Relaxed structures: Rh

Hydrostatic pressure was applied to Rh. The atoms and the lattice relaxed at each pressure.

Rh (Fm-3m), at 3 GPa, relaxed in PBEsol (VASP):
{"group": "Fm-3m", "cell": {"a": 3.767}, "sites": [["Rh", "4a", 0, 0, 0]]}

Rh (Fm-3m), at 3 GPa, relaxed in LDA (Quantum ESPRESSO):
{"group": "Fm-3m", "cell": {"a": 3.746}, "sites": [["Rh", "4a", 0, 0, 0]]}

Rh (Fm-3m), at 6 GPa, relaxed in PBEsol (VASP):
{"group": "Fm-3m", "cell": {"a": 3.755}, "sites": [["Rh", "4a", 0, 0, 0]]}

Rh (Fm-3m), at 6 GPa, relaxed in LDA (Quantum ESPRESSO):
{"group": "Fm-3m", "cell": {"a": 3.735}, "sites": [["Rh", "4a", 0, 0, 0]]}

Rh (Fm-3m), at 12 GPa, relaxed in PBEsol (VASP):
{"group": "Fm-3m", "cell": {"a": 3.733}, "sites": [["Rh", "4a", 0, 0, 0]]}

Rh (Fm-3m), at 12 GPa, relaxed in LDA (Quantum ESPRESSO):
{"group": "Fm-3m", "cell": {"a": 3.714}, "sites": [["Rh", "4a", 0, 0, 0]]}
